Relaxed structures: K2Sn2O3

One point defect at a time was put into K2Sn2O3: O vacancy; K vacancy; K interstitial. The perfect cell has 28 atoms. Its lattice was held, and the atoms relaxed.

K2Sn2O3 (I213), relaxed in PBEsol (VASP):
{"group": "I2_13", "cell": {"a": 8.316}, "sites": [["K", "8a", 0.0103, 0.0103, 0.0103], ["O", "12b", 0, 0.25, 0.2729], ["Sn", "8a", 0.2474, 0.2474, 0.2474]]}

A neutral O vacancy in K2Sn2O3 (I213), 28-atom cell, relaxed in PBEsol (VASP):
27
Lattice="8.3155 0 0 0 0 -8.3155 0 8.3155 0" pbc="T T T"
Sn 0.049 0.028 -8.292
Sn 8.293 4.143 -8.252
O 4.13 2.089 -8.139
K 6.309 2.117 -6.401
K 1.984 2.042 -6.26
O 8.123 0.011 -6.236
O 0.077 4.137 -6.187
K 6.325 6.256 -6.24
K 1.986 6.237 -6.065
O 4.273 6.259 -4.369
O 2.079 0.084 -4.158
Sn 4.466 4.194 -4.173
Sn 0.011 8.31 -4.178
Sn 8.007 4.194 -4.142
Sn 4.147 8.31 -4.138
O 8.2 6.259 -3.946
K 2.171 6.237 -2.25
O 4.35 0.011 -2.079
K 2.174 2.042 -2.055
O 4.081 4.137 -2.129
K 6.148 6.256 -2.075
K 6.165 2.117 -1.914
O 0.027 2.089 -0.176
Sn 4.18 4.143 -0.064
Sn 4.109 0.028 -0.024
O 6.237 4.327 0
O 2.079 8.078 0

A neutral K vacancy in K2Sn2O3 (I213), 28-atom cell, spin-polarized, relaxed in PBEsol (VASP):
{"group": "R3", "cell": {"a": 11.76, "c": 14.403}, "sites": [["K", "3a", 0, 0, 0.7408], ["K", "9b", 0.0053, 0.5108, 0.2522], ["K", "9b", 0.0078, 0.5127, 0.7538], ["O", "9b", 0.083, 0.6775, 0.9265], ["O", "9b", 0.1052, 0.6738, 0.4259], ["O", "9b", 0.1751, 0.0718, 0.5747], ["O", "9b", 0.1805, 0.0799, 0.0707], ["Sn", "3a", 0, 0, 0.0092], ["Sn", "3a", 0, 0, 0.5034], ["Sn", "9b", 0.1613, 0.8257, 0.3318], ["Sn", "9b", 0.1652, 0.8271, 0.8333]]}

A neutral K interstitial in K2Sn2O3 (I213), 28-atom cell, spin-polarized, relaxed in PBEsol (VASP):
29
Lattice="8.3155 0 0 0 0 -8.3155 0 8.3155 0" pbc="T T T"
O 4.088 2.154 -8.06
K 1.868 1.528 -6.396
K 6.366 2.158 -6.307
O 8.085 0 -6.237
K 2.433 4.158 -6.237
O 8.307 4.158 -6.237
K 6.366 6.158 -6.167
K 1.868 6.788 -6.077
O 4.088 6.162 -4.414
Sn 8.27 0.039 -4.106
O 2.054 0.214 -4.124
Sn 0.082 4.22 -4.114
Sn 4.149 8.258 -4.145
Sn 4.4 4.112 -4.042
O 0.022 6.29 -3.976
O 6.414 3.992 -3.863
K 6.235 6.243 -2.184
K 2.203 6.324 -2.175
O 4.356 0 -2.079
O 3.959 4.158 -2.079
K 2.203 1.992 -1.983
K 6.235 2.072 -1.973
O 6.414 4.324 -0.295
O 0.022 2.025 -0.182
Sn 4.4 4.204 -0.116
Sn 8.27 8.277 -0.052
Sn 4.149 0.057 -0.012
Sn 0.082 4.096 -0.044
O 2.054 8.101 -0.034
